Relaxed structures: Nb2V2CN3

Films of Nb2V2CN3 with (100) faces were cut to different thicknesses. Each has the bulk's composition, and bare surfaces. Indices refer to the conventional cell of the ordered crystal (Imm2). The in-plane lattice was held at the bulk's, and all atoms relaxed.

The (100) surface of Nb2V2CN3 (Imm2), 4.3 Å film, relaxed in PBEsol:
24
Lattice="4.9326 0 0 0 10.9758 0 0 0 15.8669" pbc="T T F"
Nb 0.758 4.074 6.528
Nb 0.758 6.902 6.528
N 4.236 0 6.615
N 4.219 2.764 6.64
N 4.219 8.212 6.64
V 0.649 1.346 6.718
C 4.174 5.488 6.653
V 0.649 9.63 6.718
C 1.589 0 7.933
Nb 3.279 1.395 7.933
N 1.659 2.748 7.933
V 3.344 4.152 7.933
N 1.71 5.488 7.933
V 3.344 6.824 7.933
N 1.659 8.228 7.933
Nb 3.279 9.581 7.933
V 0.649 1.346 9.149
V 0.649 9.63 9.149
N 4.219 2.764 9.227
C 4.174 5.488 9.214
N 4.219 8.212 9.227
N 4.236 0 9.252
Nb 0.758 4.074 9.339
Nb 0.758 6.902 9.339

The (100) surface of Nb2V2CN3 (Imm2), 5.7 Å film, relaxed in PBEsol:
32
Lattice="4.9326 0 0 0 10.9758 0 0 0 17.3004" pbc="T T F"
Nb 0.704 4.06 6.481
Nb 0.704 6.915 6.481
C 4.158 5.488 6.613
N 4.28 0 6.727
N 4.234 2.713 6.674
N 4.234 8.263 6.674
V 0.695 1.317 6.763
V 0.695 9.659 6.763
N 1.674 5.488 7.828
N 1.657 2.737 7.875
V 3.296 4.132 7.867
V 3.296 6.844 7.867
N 1.657 8.239 7.875
C 1.599 0 7.993
Nb 3.289 1.383 7.976
Nb 3.289 9.593 7.976
Nb 0.822 4.105 9.324
C 4.065 5.488 9.308
Nb 0.822 6.871 9.324
V 0.83 1.356 9.433
N 4.124 2.751 9.425
N 4.124 8.225 9.425
V 0.83 9.62 9.433
N 4.14 0 9.473
V 3.161 4.171 10.537
V 3.161 6.805 10.537
N 1.768 2.775 10.627
N 1.813 5.488 10.573
N 1.768 8.201 10.627
C 1.692 0 10.687
Nb 3.17 1.427 10.82
Nb 3.17 9.548 10.82

The (100) surface of Nb2V2CN3 (Imm2), 5.7 Å film, relaxed in r2SCAN:
32
Lattice="4.9676 0 0 0 11.0322 0 0 0 17.3004" pbc="T T F"
Nb 0.68 4.063 6.442
Nb 0.68 6.969 6.442
C 4.192 5.516 6.553
N 4.263 2.712 6.667
N 4.263 8.321 6.667
N 4.298 0 6.758
V 0.692 1.304 6.785
V 0.692 9.728 6.785
N 1.698 2.768 7.823
V 3.321 4.169 7.822
N 1.686 5.516 7.773
V 3.321 6.864 7.822
N 1.698 8.265 7.823
C 1.628 0 8
Nb 3.316 1.392 8.007
Nb 3.316 9.64 8.007
Nb 0.832 4.124 9.294
C 4.111 5.516 9.301
Nb 0.832 6.908 9.294
N 4.17 0 9.528
V 0.837 1.347 9.479
N 4.181 2.748 9.477
N 4.181 8.284 9.477
V 0.837 9.685 9.479
V 3.176 4.212 10.516
N 1.814 5.516 10.543
V 3.176 6.82 10.516
N 1.779 2.805 10.633
N 1.779 8.228 10.633
C 1.708 0 10.747
Nb 3.163 1.453 10.858
Nb 3.163 9.579 10.858

The (100) surface of Nb2V2CN3 (Imm2), 7.2 Å film, relaxed in PBEsol:
40
Lattice="4.9326 0 0 0 10.9758 0 0 0 18.7338" pbc="T T F"
Nb 0.737 4.069 6.515
Nb 0.737 6.907 6.515
N 4.281 0 6.67
V 0.687 1.327 6.735
N 4.243 2.742 6.672
C 4.18 5.488 6.678
N 4.243 8.233 6.672
V 0.687 9.649 6.735
C 1.587 0 7.949
Nb 3.268 1.393 7.922
N 1.641 2.738 7.92
V 3.316 4.144 7.948
N 1.702 5.488 7.9
V 3.316 6.832 7.948
N 1.641 8.238 7.92
Nb 3.268 9.583 7.922
N 4.113 0 9.367
V 0.798 1.364 9.367
N 4.083 2.782 9.367
Nb 0.831 4.105 9.367
C 4.044 5.488 9.367
Nb 0.831 6.871 9.367
N 4.083 8.194 9.367
V 0.798 9.612 9.367
C 1.587 0 10.785
Nb 3.268 1.393 10.812
N 1.641 2.738 10.813
V 3.316 4.144 10.786
N 1.702 5.488 10.834
V 3.316 6.832 10.786
N 1.641 8.238 10.813
Nb 3.268 9.583 10.812
V 0.687 1.327 11.999
V 0.687 9.649 11.999
N 4.281 0 12.064
N 4.243 2.742 12.062
C 4.18 5.488 12.056
N 4.243 8.233 12.062
Nb 0.737 4.069 12.219
Nb 0.737 6.907 12.219

The (100) surface of Nb2V2CN3 (Imm2), 7.2 Å film, relaxed in r2SCAN:
40
Lattice="4.9676 0 0 0 11.0322 0 0 0 18.7338" pbc="T T F"
Nb 0.716 4.085 6.499
Nb 0.716 6.947 6.499
N 4.308 0 6.653
V 0.684 1.324 6.726
N 4.269 2.749 6.65
C 4.206 5.516 6.654
N 4.269 8.283 6.65
V 0.684 9.708 6.726
C 1.616 0 7.918
Nb 3.293 1.401 7.917
N 1.664 2.757 7.895
V 3.345 4.172 7.943
N 1.715 5.516 7.883
V 3.345 6.861 7.943
N 1.664 8.276 7.895
Nb 3.293 9.632 7.917
N 4.141 0 9.367
V 0.816 1.361 9.367
N 4.12 2.792 9.367
Nb 0.842 4.123 9.367
C 4.082 5.516 9.367
Nb 0.842 6.909 9.367
N 4.12 8.24 9.367
V 0.816 9.671 9.367
C 1.616 0 10.816
Nb 3.293 1.401 10.816
N 1.664 2.757 10.838
V 3.345 4.172 10.791
V 3.345 6.861 10.791
N 1.664 8.276 10.838
Nb 3.293 9.632 10.816
N 1.715 5.516 10.85
V 0.684 1.324 12.008
V 0.684 9.708 12.008
N 4.308 0 12.081
N 4.269 2.749 12.083
C 4.206 5.516 12.08
N 4.269 8.283 12.083
Nb 0.716 4.085 12.235
Nb 0.716 6.947 12.235
